Relaxed structures: SiGe

In SiGe, every Ge atom was replaced by C or Sn. Each began in the structure of SiGe, and the atoms and the lattice relaxed within its symmetry.

SiC (Pmma), relaxed in PBE (VASP):
{"group": "Pmma", "cell": {"a": 2.574, "b": 3.406, "c": 4.944}, "sites": [["C", "2e", 0.25, 0, 0.0868], ["Si", "2f", 0.25, 0.5, 0.2883]]}
